Relaxed structures: BeSnP2

In BeSnP2, every P atom was replaced by As or Sb. Each began in the structure of BeSnP2, and the atoms and the lattice relaxed within its symmetry.

BeSnP2 (I-42d), relaxed in LDA (GPAW):
{"group": "I-42d", "cell": {"a": 5.332, "c": 10.735}, "sites": [["Be", "4a", 0, 0, 0], ["P", "8d", 0.195, 0.75, 0.125], ["Sn", "4b", 0, 0, 0.5]]}

BeSnP2 (I-42d), relaxed in r2SCAN+rVV10 (VASP):
{"group": "I-42d", "cell": {"a": 5.397, "c": 10.853}, "sites": [["Be", "4a", 0, 0, 0], ["P", "8d", 0.1979, 0.75, 0.125], ["Sn", "4b", 0, 0, 0.5]]}

BeSnP2 (I-42d), relaxed in SCAN+rVV10 (VASP):
{"group": "I-42d", "cell": {"a": 5.393, "c": 10.837}, "sites": [["Be", "4a", 0, 0, 0], ["P", "8d", 0.1972, 0.75, 0.125], ["Sn", "4b", 0, 0, 0.5]]}

BeSnAs2 (I-42d), relaxed in LDA (GPAW):
{"group": "I-42d", "cell": {"a": 5.532, "c": 11.154}, "sites": [["As", "8d", 0.194, 0.75, 0.125], ["Be", "4a", 0, 0, 0], ["Sn", "4b", 0, 0, 0.5]]}

BeSnAs2 (I-42d), relaxed in r2SCAN+rVV10 (VASP):
{"group": "I-42d", "cell": {"a": 5.599, "c": 11.27}, "sites": [["As", "8d", 0.1969, 0.75, 0.125], ["Be", "4a", 0, 0, 0], ["Sn", "4b", 0, 0, 0.5]]}

BeSnAs2 (I-42d), relaxed in SCAN+rVV10 (VASP):
{"group": "I-42d", "cell": {"a": 5.591, "c": 11.262}, "sites": [["As", "8d", 0.195, 0.75, 0.125], ["Be", "4a", 0, 0, 0], ["Sn", "4b", 0, 0, 0.5]]}

BeSnSb2 (I-42d), relaxed in LDA (GPAW):
{"group": "I-42d", "cell": {"a": 5.963, "c": 11.987}, "sites": [["Be", "4a", 0, 0, 0], ["Sb", "8d", 0.1952, 0.75, 0.125], ["Sn", "4b", 0, 0, 0.5]]}

BeSnSb2 (I-42d), relaxed in r2SCAN+rVV10 (VASP):
{"group": "I-42d", "cell": {"a": 6.064, "c": 12.169}, "sites": [["Be", "4a", 0, 0, 0], ["Sb", "8d", 0.1981, 0.75, 0.125], ["Sn", "4b", 0, 0, 0.5]]}

BeSnSb2 (I-42d), relaxed in SCAN+rVV10 (VASP):
{"group": "I-42d", "cell": {"a": 6.048, "c": 12.155}, "sites": [["Be", "4a", 0, 0, 0], ["Sb", "8d", 0.1965, 0.75, 0.125], ["Sn", "4b", 0, 0, 0.5]]}

BeSnAs2 (I-42d), held on the lattice of BeSnP2, relaxed in r2SCAN (VASP):
{"group": "I-42d", "cell": {"a": 5.408, "c": 10.876}, "sites": [["As", "8d", 0.1911, 0.75, 0.125], ["Be", "4a", 0, 0, 0], ["Sn", "4b", 0, 0, 0.5]]}

BeSnAs2 (I-42d), held on the lattice of BeSnP2, relaxed in PBEsol (VASP):
{"group": "I-42d", "cell": {"a": 5.374, "c": 10.822}, "sites": [["As", "8d", 0.1873, 0.75, 0.125], ["Be", "4a", 0, 0, 0], ["Sn", "4b", 0, 0, 0.5]]}

BeSnAs2 (I-42d), held on the lattice of BeSnP2, relaxed in LDA (GPAW):
{"group": "I-42d", "cell": {"a": 5.332, "c": 10.735}, "sites": [["As", "8d", 0.1878, 0.75, 0.125], ["Be", "4a", 0, 0, 0], ["Sn", "4b", 0, 0, 0.5]]}

BeSnAs2 (I-42d), held on the lattice of BeSnP2, relaxed in r2SCAN+rVV10 (VASP):
{"group": "I-42d", "cell": {"a": 5.397, "c": 10.853}, "sites": [["As", "8d", 0.1905, 0.75, 0.125], ["Be", "4a", 0, 0, 0], ["Sn", "4b", 0, 0, 0.5]]}

BeSnAs2 (I-42d), held on the lattice of BeSnP2, relaxed in SCAN+rVV10 (VASP):
{"group": "I-42d", "cell": {"a": 5.392, "c": 10.837}, "sites": [["As", "8d", 0.1889, 0.75, 0.125], ["Be", "4a", 0, 0, 0], ["Sn", "4b", 0, 0, 0.5]]}
